Computed properties of La2ScAlN4 (R3m)

This crystal was built from Y2ScAlN4 (R3m; itself made from ScN by substitution) by replacing Y by La.

Structure relaxed by PBEsol in the program VASP. Also run on that structure: LAK (VASP). Relaxed separately: the machine-learned potential PET-OMat-S.

Computing times, on virtual CPUs of a shared server
Method | k-points | One run
PBEsol (VASP) | 10×10×10 | 6.5 min on 1 CPU
LAK (VASP) | 10×10×10 | 10 min on 6 CPUs
PET-OMat-S | n/a | under 1 s on 1 CPU
One run is the wall time to compute the 8-atom cell from scratch, at fixed geometry with those k-points, plus any analysis of its bands, orbitals and charges, which differs between methods.

A machine-learned potential finds that this structure, once disturbed, distorts and gains at least 111 meV per atom.

data_La2ScAlN4
_symmetry_space_group_name_H-M 'R3m'
_symmetry_Int_Tables_number 160
_cell_length_a 3.374
_cell_length_b 3.374
_cell_length_c 33.269
_cell_angle_alpha 90
_cell_angle_beta 90
_cell_angle_gamma 120
loop_
_atom_site_label
_atom_site_fract_x
_atom_site_fract_y
_atom_site_fract_z
N1 0 0 0.3771
N2 0 0 0.1095
N3 0 0 0.8724
N4 0 0 0.6362
Al1 0 0 0.7458
Sc1 0 0 0.0094
La1 0 0 0.4926
La2 0 0 0.257

La has 6 N at 2.48 to 2.59 Å; Sc has 6 N at 2.26 to 2.36 Å; Al has 6 N at 2.19 to 2.28 Å.

Method | Band gap (eV) | Formation energy (eV/atom) | Volume per atom (Å³)
PBEsol | 0.19 | −1.279 | 13.66
PET-OMat-S | n/a | −1.195 | 14.05
LAK | 0.65 | n/a | n/a

The PBEsol gap is so narrow that the bands may be crossed or inverted.

At 0 K, PET-OMat-S finds it unstable, with imaginary vibration at the zone centre (down to 60i cm⁻¹).